Tetragonal YTi5Al4 from first principles

YTi5Al4 was built from YSc5Al4 (P4/mmm) by replacing Sc by Ti.

We optimised the atoms and lattice with plane-wave r2SCAN in our DFT code, keeping the symmetry. We then ran PBEsol+SOC (VASP) on the result. For comparison we relaxed it with the hybrid HSE06 (our DFT code) and PBEsol (our DFT code).

Computing times, on virtual CPUs of a shared AMD EPYC server
Method | k-points | One run
r2SCAN (our DFT code) | 10×10×2 | 44 s on 1 CPU
r2SCAN (VASP) | 10×10×2 | not given
PBEsol (our DFT code) | 10×10×2 | 29 s on 1 CPU
PBEsol+SOC (VASP) | 10×10×2 | not given
r2SCAN+D3(BJ)-ATM (our DFT code) | 10×10×2 | 36 s on 1 CPU
HSE06 (our DFT code) | 10×10×2 | 52 s on 4 CPUs
PBEsol+DMFT (w2dynamics) | 12×12×2 | not given
One run is the wall time to compute the 10-atom cell from scratch, at fixed geometry with those k-points, plus any analysis of its bands, orbitals and charges, which differs between methods. DMFT's k-points and times are for primitive cells, which can have fewer atoms, and one run covers its bands and all the iterations of its loop.

The cell's proportions changed by 35% as it relaxed. A machine-learned potential finds that this structure, once disturbed, distorts and gains at least 8 meV per atom. HSE06 tends to make a metal's bands too wide and its moments too large, so a GGA is often nearer to measurement. The density of states is a broadened average over interpolated bands, and can be 20% or more from the value at the Fermi level itself.

The crystal is tetragonal, P4/mmm (No. 123), with a = 2.864 Å, c = 21.304 Å. Its sites are Al 2g (0, 0, 0.2184), 2g (0, 0, 0.4057); Ti 1d (1/2, 1/2, 1/2), 2h (1/2, 1/2, 0.1276), 2h (1/2, 1/2, 0.3113); Y 1a (0, 0, 0).

Formation energy (eV/atom): r2SCAN gives −0.258, HSE06 gives −0.239, PBEsol gives −0.236
Volume per atom (Å³): r2SCAN gives 17.47, HSE06 gives 17.43, PBEsol gives 17.04
Bulk modulus (GPa): PBEsol gives 103
Density of states at E_F (states/eV per atom): r2SCAN gives 0.92, HSE06 gives 0.62, PBEsol gives 1.04, PBEsol+SOC gives 1.04
Shear modulus (GPa): PBEsol gives 53
Debye temperature from elasticity (K): PBEsol gives 455
Highest phonon at Γ (cm⁻¹): PBEsol gives 313

It has no band gap in r2SCAN, and the states at the Fermi level are mainly Ti d. It has none in HSE06 either. Dynamical mean-field theory (PBEsol+DMFT in w2dynamics; U = 3.7 eV and J = 0.57 eV on Ti d) describes the paramagnet at 600 K. Such results depend on U and J. The paramagnet is a Fermi liquid. It has a mass enhancement of 1.3 and no large unscreened d moment.

At 0 K, PBEsol finds no imaginary vibration at the zone centre, though the machine-learned potential PET-OMat-S finds it unstable, with imaginary vibration in a supercell of 40 atoms (down to 98i cm⁻¹).